Relaxed structures: Ga2Al4N3P3

In Ga2Al4N3P3, a fraction x of the Ga atoms was replaced by In. Every composition used one cell of 12 atoms with 2 of these sites, and the atoms and the lattice relaxed.

InGaAl4N3P3 (Cm), relaxed in PBEsol:
{"group": "Cm", "cell": {"a": 18.502, "b": 3.548, "c": 5.753, "beta": 90.17}, "sites": [["Al", "2a", 0.128, 0, 0.5409], ["Al", "2a", 0.2101, 0, 0.0355], ["Al", "2a", 0.4009, 0.5, 0.962], ["Al", "2a", 0.4417, 0, 0.5457], ["Ga", "2a", 0.2627, 0.5, 0.4661], ["In", "2a", 0.0591, 0.5, 0.9699], ["N", "2a", 0.1209, 0, 0.8702], ["N", "2a", 0.2147, 0, 0.3675], ["N", "2a", 0.4425, 0, 0.8735], ["P", "2a", 0.0596, 0.5, 0.4057], ["P", "2a", 0.2751, 0.5, 0.8745], ["P", "2a", 0.3846, 0.5, 0.3684]]}

In2Al4N3P3 (Cm), relaxed in HSE06:
{"group": "Cm", "cell": {"a": 18.822, "b": 3.621, "c": 5.797, "beta": 90.59}, "sites": [["Al", "2a", 0.1246, 0, 0.4625], ["Al", "2a", 0.207, 0, 0.969], ["Al", "2a", 0.4019, 0.5, 0.0357], ["Al", "2a", 0.4447, 0, 0.4513], ["In", "2a", 0.0589, 0.5, 0.0309], ["In", "2a", 0.2638, 0.5, 0.5381], ["N", "2a", 0.1196, 0, 0.1338], ["N", "2a", 0.2075, 0, 0.6425], ["N", "2a", 0.4431, 0, 0.127], ["P", "2a", 0.06, 0.5, 0.5948], ["P", "2a", 0.2756, 0.5, 0.1046], ["P", "2a", 0.3932, 0.5, 0.6297]]}

In2Al4N3P3 (Cm), relaxed in PBEsol:
{"group": "Cm", "cell": {"a": 18.801, "b": 3.621, "c": 5.802, "beta": 90.54}, "sites": [["Al", "2a", 0.0556, 0.5, 0.5488], ["Al", "2a", 0.0977, 0, 0.9637], ["Al", "2a", 0.2927, 0.5, 0.0308], ["Al", "2a", 0.3756, 0.5, 0.5374], ["In", "2a", 0.2362, 0, 0.4629], ["In", "2a", 0.4411, 0, 0.9694], ["N", "2a", 0.057, 0.5, 0.874], ["N", "2a", 0.2924, 0.5, 0.3574], ["N", "2a", 0.3804, 0.5, 0.8661], ["P", "2a", 0.107, 0, 0.3695], ["P", "2a", 0.224, 0, 0.8955], ["P", "2a", 0.4403, 0, 0.4045]]}

In2Al4N3P3 (Cm), relaxed in r2SCAN:
{"group": "Cm", "cell": {"a": 18.857, "b": 3.627, "c": 5.804, "beta": 90.61}, "sites": [["Al", "2a", 0.1245, 0, 0.4631], ["Al", "2a", 0.2072, 0, 0.9693], ["Al", "2a", 0.4017, 0.5, 0.035], ["Al", "2a", 0.4447, 0, 0.4517], ["In", "2a", 0.0588, 0.5, 0.0307], ["In", "2a", 0.264, 0.5, 0.5377], ["N", "2a", 0.12, 0, 0.1344], ["N", "2a", 0.2073, 0, 0.6429], ["N", "2a", 0.4426, 0, 0.1274], ["P", "2a", 0.06, 0.5, 0.594], ["P", "2a", 0.2757, 0.5, 0.104], ["P", "2a", 0.3935, 0.5, 0.6298]]}
